Orthorhombic IrCd4 from first principles

IrCd4 was derived from IrSn4 (Ccce) by replacing Sn by Cd.

We optimised the atoms and lattice with plane-wave PBEsol in VASP, keeping the symmetry. We then ran the hybrid HSE06 (VASP) and TASK (VASP) on the result. For comparison we relaxed it with the machine-learned potential PET-OMat-S.

Computing times, on virtual CPUs of a shared Intel Xeon server
Method | k-points | One run
PBEsol (VASP) | 6×6×5 | not given
TASK (VASP) | 6×6×5 | not given
r2SCAN (GPAW) | 6×6×5 | 4.5 min on 8 CPUs
HSE06 (VASP) | 6×6×6 | not given
PET-OMat-S | n/a | under 1 s on 1 CPU
One run is the wall time to compute the 10-atom cell from scratch, at fixed geometry with those k-points, plus any analysis of its bands, orbitals and charges, which differs between methods. HSE06 (VASP) takes its exact exchange from every second k-point along each axis.

A machine-learned potential finds that this structure, once disturbed, distorts and gains at least 62 meV per atom. HSE06 tends to make a metal's bands too wide and its moments too large, so a GGA is often nearer to measurement. TASK is a meta-GGA for band gaps, whose exchange depends strongly on the kinetic energy density, with LDA correlation. The density of states is a broadened average over interpolated bands, and can be 20% or more from the value at the Fermi level itself.

The crystal is orthorhombic (Ccce). Its primitive cell in POSCAR format:
IrCd4
1.0
3.1143 -5.9856 0
3.1143 5.9856 0
0 0 6.2269
Cd Ir
8 2
Direct
0.3729 0.113 0.7564
0.1271 0.387 0.7436
0.6271 0.887 0.7564
0.8729 0.613 0.7436
0.113 0.3729 0.2436
0.387 0.1271 0.2564
0.887 0.6271 0.2436
0.613 0.8729 0.2564
0 0 0.5
0.5 0.5 0

Method | Formation energy (eV/atom) | Volume per atom (Å³) | Density of states within 0.4 eV of E_F (states/eV per atom)
PBEsol | 0.236 | 23.22 | 0.45
HSE06 | n/a | n/a | 0.36
PET-OMat-S | 0.147 | 24.54 | n/a
TASK | n/a | n/a | 0.38

It has no band gap in PBEsol, and the states at the Fermi level are mainly Ir d and Cd p. It has none in HSE06 either.

At 0 K, PET-OMat-S finds a vibration that is very soft or unstable. In PBEsol it is unstable against its elements.